YInB2N4 (P2/m)

This crystal was built from YScAl2N4 (P2/m; itself made from ScN by substitution) by replacing Sc by In, then replacing Al by B.

The geometry is from PBEsol (VASP, 520 eV cutoff) under symmetry constraints. Single-point runs followed with the hybrid HSE06@PBE (GPAW). Values from the machine-learned potential PET-MAD-S 1.6 follow a separate relaxation.

Computing times, on virtual CPUs of a shared server
Method | k-points | One run
PBEsol (VASP) | 5×8×5 | not given
HSE06@PBE (GPAW) | 3×5×3 | 3 min on 4 CPUs
PET-MAD-S 1.6 | n/a | under 1 s on 1 CPU
One run is the wall time to compute the 8-atom cell from scratch, at fixed geometry with those k-points, plus any analysis of its bands, orbitals and charges, which differs between methods.

An atom moved by 1.2 Å as the cell relaxed, so its bonds may not be those that it was built with. The cell's proportions changed by 107% as it relaxed.

The crystal is monoclinic (P2/m). Its primitive cell in POSCAR format:
YInB2N4
1.0
-0.1082 0 -5.3361
0 -3.5099 0
-5.6479 0 -2.0666
N B In Y
4 2 1 1
Direct
0.7303 0 0.0826
0.2697 0 0.9174
0.7314 0.5 0.5978
0.2686 0.5 0.4022
0 0 0
0 0.5 0.5
0.5 0.5 0
0.5 0 0.5

Y has 6 N at 2.34 to 2.36 Å; In has 6 N at 2.28 to 2.30 Å.

Method | Band gap (eV) | Formation energy (eV/atom) | Volume per atom (Å³) | Bulk modulus (GPa)
PBEsol | 2.06 | −0.879 | 13.12 | n/a
HSE06@PBE | 3.23 | n/a | n/a | n/a
PET-MAD-S 1.6 | n/a | −1.026 | 13.29 | 124

In PBEsol the gap is indirect; the valence edge is mainly N p; the conduction edge is mainly In s and B p.

At 0 K, PET-MAD-S 1.6 finds no imaginary vibration in a supercell of 64 atoms.